Orthorhombic NaYIr5Cu5 from first principles

This crystal was built from NaYIr5Au5 (Cmm2; itself made from SrPt5 by substitution) by replacing Au by Cu.

How was it computed?
VASP relaxed the cell in PBEsol, with PBE PAW potentials (Na_pv, Cu, Y_sv, Ir), a 500 eV cutoff, Gaussian smearing of 0.1 eV. That geometry also served for r2SCAN (our DFT code). A copy was also relaxed with the machine-learned potential PET-MAD-S 1.6.

Computing times, on virtual CPUs of a shared Intel Xeon (Granite Rapids) server
Method | k-points | One run
PBEsol (VASP) | 7×7×4 | not given
r2SCAN (our DFT code) | 7×7×4 | 6.6 min on 2 CPUs
PET-MAD-S 1.6 | n/a | under 1 s on 1 CPU
One run is the wall time to compute the 12-atom cell from scratch, at fixed geometry with those k-points, plus any analysis of its bands, orbitals and charges, which differs between methods.

The density of states is a broadened average over interpolated bands, and can be 20% or more from the value at the Fermi level itself.

Where are the atoms?
The crystal is orthorhombic, Cmm2 (No. 35), with a = 5.104 Å, b = 8.948 Å, c = 8.136 Å. Its sites are Na 2a (0, 0, 0.006); Y 2a (0, 0, 0.524); Ir 4c (1/4, 1/4, 0.732), 4e (0, 0.301, 0.003), 2b (0, 1/2, 0.220); Cu 2b (0, 1/2, 0.763), 4c (1/4, 1/4, 0.268), 4e (0, 0.356, 0.491).

What does the calculation predict?
Formation energy (eV/atom): PBEsol gives 0.019, PET-MAD-S 1.6 gives −0.052
Volume per atom (Å³): PBEsol gives 15.48, PET-MAD-S 1.6 gives 15.61
Bulk modulus (GPa): PET-MAD-S 1.6 gives 156
Density of states within 0.4 eV of E_F (states/eV per atom): PBEsol gives 0.69, r2SCAN gives 0.63

It has no band gap in PBEsol, and the states at the Fermi level are mainly Ir d.

What is known of its stability?
At 0 K, PET-MAD-S 1.6 finds no imaginary vibration in a supercell of 48 atoms.